Relaxed structures: CaMg3

In CaMg3, one Mg atom in 24 (next to 8 Mg) was replaced by Zn, Cd or Au. All runs used one cell of 32 atoms, in which the atoms and the lattice relaxed.

Zn substituting for Mg (next to 8 Mg) in CaMg3 (Fm-3m), 1 in 24, relaxed in r2SCAN (VASP):
{"group": "Fm-3m", "cell": {"a": 14.822}, "sites": [["Ca", "8c", 0.25, 0.25, 0.25], ["Ca", "24e", 0, 0, 0.2493], ["Mg", "4a", 0, 0, 0], ["Mg", "24d", 0, 0.25, 0.25], ["Mg", "32f", 0.1219, 0.1219, 0.3781], ["Mg", "32f", 0.1246, 0.1246, 0.1246], ["Zn", "4b", 0, 0, 0.5]]}

Zn substituting for Mg (next to 8 Mg) in CaMg3 (Fm-3m), 1 in 24, relaxed in PBEsol (VASP):
{"group": "Fm-3m", "cell": {"a": 14.737}, "sites": [["Ca", "8c", 0.25, 0.25, 0.25], ["Ca", "24e", 0, 0, 0.2491], ["Mg", "4a", 0, 0, 0], ["Mg", "24d", 0, 0.25, 0.25], ["Mg", "32f", 0.1215, 0.1215, 0.3785], ["Mg", "32f", 0.1246, 0.1246, 0.1246], ["Zn", "4b", 0, 0, 0.5]]}

Cd substituting for Mg (next to 8 Mg) in CaMg3 (Fm-3m), 1 in 24, relaxed in r2SCAN (VASP):
{"group": "Fm-3m", "cell": {"a": 14.859}, "sites": [["Ca", "8c", 0.25, 0.25, 0.25], ["Ca", "24e", 0, 0, 0.2501], ["Cd", "4a", 0, 0, 0], ["Mg", "4b", 0, 0, 0.5], ["Mg", "24d", 0, 0.25, 0.25], ["Mg", "32f", 0.1239, 0.1239, 0.1239], ["Mg", "32f", 0.1248, 0.1248, 0.3752]]}

Cd substituting for Mg (next to 8 Mg) in CaMg3 (Fm-3m), 1 in 24, relaxed in PBEsol (VASP):
{"group": "Fm-3m", "cell": {"a": 14.77}, "sites": [["Ca", "8c", 0.25, 0.25, 0.25], ["Ca", "24e", 0, 0, 0.2502], ["Cd", "4a", 0, 0, 0], ["Mg", "4b", 0, 0, 0.5], ["Mg", "24d", 0, 0.25, 0.25], ["Mg", "32f", 0.1236, 0.1236, 0.1236], ["Mg", "32f", 0.1248, 0.1248, 0.3752]]}

Au substituting for Mg (next to 8 Mg) in CaMg3 (Fm-3m), 1 in 24, relaxed in r2SCAN (VASP):
{"group": "Fm-3m", "cell": {"a": 14.786}, "sites": [["Au", "4b", 0, 0, 0.5], ["Ca", "8c", 0.25, 0.25, 0.25], ["Ca", "24e", 0, 0, 0.2467], ["Mg", "4a", 0, 0, 0], ["Mg", "24d", 0, 0.25, 0.25], ["Mg", "32f", 0.1177, 0.1177, 0.3823], ["Mg", "32f", 0.1248, 0.1248, 0.1248]]}

Au substituting for Mg (next to 8 Mg) in CaMg3 (Fm-3m), 1 in 24, relaxed in PBEsol (VASP):
{"group": "Fm-3m", "cell": {"a": 14.704}, "sites": [["Au", "4a", 0, 0, 0], ["Ca", "8c", 0.25, 0.25, 0.25], ["Ca", "24e", 0, 0, 0.2534], ["Mg", "4b", 0, 0, 0.5], ["Mg", "24d", 0, 0.25, 0.25], ["Mg", "32f", 0.1177, 0.1177, 0.1177], ["Mg", "32f", 0.1249, 0.1249, 0.3751]]}
